AlNbO4 (Fd-3m)

This crystal was built from ScVO4 (I41/amd) by replacing Sc by Al, then replacing V by Nb.

Structure relaxed by HSE06 in the program VASP. Also run on that structure: MS2 (GPAW). Relaxed separately: r2SCAN (VASP) and the machine-learned potential PET-MAD-S 1.6.

Computing times, on virtual CPUs of a shared AMD EPYC server
Method | k-points | One run
HSE06 (VASP) | 3×3×3 | not given
r2SCAN (VASP) | 7×7×7 | not given
MS2 (GPAW) | 7×7×7 | 6.6 min on 4 CPUs
TASK (VASP) | 7×7×7 | not given
DD-r2SCANH (VASP) | 4×4×4 | not given
HSE06+BSE (VASP) | 6×6×6 | not given
PET-MAD-S 1.6 | n/a | under 1 s on 1 CPU
One run is the wall time to compute the 12-atom cell from scratch, at fixed geometry with those k-points, plus any analysis of its bands, orbitals and charges, which differs between methods. One run of DD-r2SCANH (VASP) leaves out the run for its permittivity. Semilocal runs correct the energies, forces and stresses of HSE06 (VASP) for a coarse k-mesh, and a single run's time leaves them out. The time of a method with +BSE in its name includes its semilocal bands and screening, but not the run whose gap it borrows.

The HSE06 k-mesh is coarse, which can put its gap about 0.05 eV off.

{"space_group": "Fd-3m (No. 227, origin choice 1)", "abc_angstrom": [8.347, 8.347, 8.347], "angles": [90, 90, 90], "sites": [["O", "32e", 0.1271, 0.1271, 0.3729], ["Al", "8a", 0, 0, 0], ["Nb", "8b", 0, 0, 0.5]]}

Nb has 4 O at 1.84 Å; Al has 4 O at 1.78 Å.

Band gap (eV): HSE06 gives 6.14, r2SCAN gives 4.91, MS2 gives 4.83
Formation energy (eV/atom): HSE06 gives −2.788, r2SCAN gives −2.936
Volume per atom (Å³): HSE06 gives 12.11, r2SCAN gives 12.18, PET-MAD-S 1.6 gives 12.21
Bulk modulus (GPa): PET-MAD-S 1.6 gives 188
Harmonic-mean electron mass (m_e): MS2 gives 1.947
Harmonic-mean hole mass (m_e): r2SCAN gives 1.73, MS2 gives 1.72

In HSE06 the gap is indirect; the valence edge is mainly O p. TASK in the program VASP disagrees on the harmonic-mean electron mass, giving 3.388 m_e. Excitons were added by the Bethe-Salpeter equation (HSE06+BSE, in VASP), on PBEsol bands moved rigidly to the gap of HSE06. In tests, such excitons' binding energies lay up to 35% above those of published calculations. The ions are held still. In a polar crystal their screening weakens the real binding, at times severalfold if it is well under 1 eV. The equation's k-mesh and limited bands can put its refractive index 5% off, or 10% near the absorption edge. HSE06's gap is often 1 to 3 eV too narrow in a wide-gap crystal, and about 1 eV in a thin film, which puts the excitons too low by as much, and an index up to 15% too high. In HSE06+BSE, the lowest direct exciton's binding energy is 1.38 eV, the lowest bright exciton's energy is 4.99 eV and the mean refractive index at 589 nm is 2.03. The binding energy counts from the smallest direct gap, and that exciton is dark or weak.

A sample of this composition has been made, with a cell that fits C2/m (Powder Diffraction, 1991).

At 0 K, PET-MAD-S 1.6 finds no imaginary vibration at the zone centre.